Crystal record: TaSiSe2 (P63/mmc)

This crystal was built from TaSnSe2 (P63/mmc) by replacing Sn by Si.

The DFT code relaxed the cell in r2SCAN, with the DFT code's soft PAW datasets, plane waves to 500 eV, Gaussian smearing of 0.1 eV. A copy was also relaxed with the hybrid HSE06, PBEsol and the machine-learned potential SevenNet-l3i5.

Computing times, on virtual CPUs of a shared AMD EPYC server
Method | k-points | One run
r2SCAN | 14×14×2 | 53 s on 1 CPU
PBEsol | 14×14×2 | 31 s on 1 CPU
r2SCAN+SOC | 14×14×2 | 58 s on 2 CPUs
HSE06 | 11×11×2 | 42 s on 6 CPUs
SevenNet-l3i5 | n/a | under 1 s on 1 CPU
One run is the wall time to compute the 8-atom cell from scratch, at fixed geometry with those k-points, plus any analysis of its bands, orbitals and charges, which differs between methods.

A machine-learned potential finds that this structure, once disturbed, distorts and gains at least 117 meV per atom. HSE06 tends to make a metal's bands too wide and its moments too large, so a GGA is often nearer to measurement. The density of states is a broadened average over interpolated bands, and can be 20% or more from the value at the Fermi level itself.

data_TaSiSe2
_symmetry_space_group_name_H-M 'P63/mmc'
_symmetry_Int_Tables_number 194
_cell_length_a 3.366
_cell_length_b 3.366
_cell_length_c 17.383
_cell_angle_alpha 90
_cell_angle_beta 90
_cell_angle_gamma 120
loop_
_atom_site_label
_atom_site_fract_x
_atom_site_fract_y
_atom_site_fract_z
Se1 0 0 0.1528
Si1 0 0 0
Ta1 0.3333 0.6667 0.25

Property | r2SCAN | HSE06 | PBEsol | SevenNet-l3i5
Formation energy (eV/atom) | −0.299 | −0.327 | −0.331 | −0.223
Volume per atom (Å³) | 21.32 | 20.94 | 20.55 | 21.44
Bulk modulus (GPa) | 70 | 73 | 75 | 57
Density of states at E_F (states/eV per atom) | 0.34 | 0.31 | 0.34 | n/a
Shear modulus (GPa) | 37 | 38 | 34 | 24
Debye temperature from elasticity (K) | 272 | 275 | 261 | 222
Highest phonon at Γ (cm⁻¹) | n/a | 294 | 286 | 310

It has no band gap in r2SCAN, and the states at the Fermi level are mainly Ta d and Si p. It has none in HSE06 either.

At 0 K, PBEsol finds no imaginary vibration at the zone centre, though SevenNet-l3i5 finds it unstable, with imaginary vibration at the zone centre (down to 27i cm⁻¹).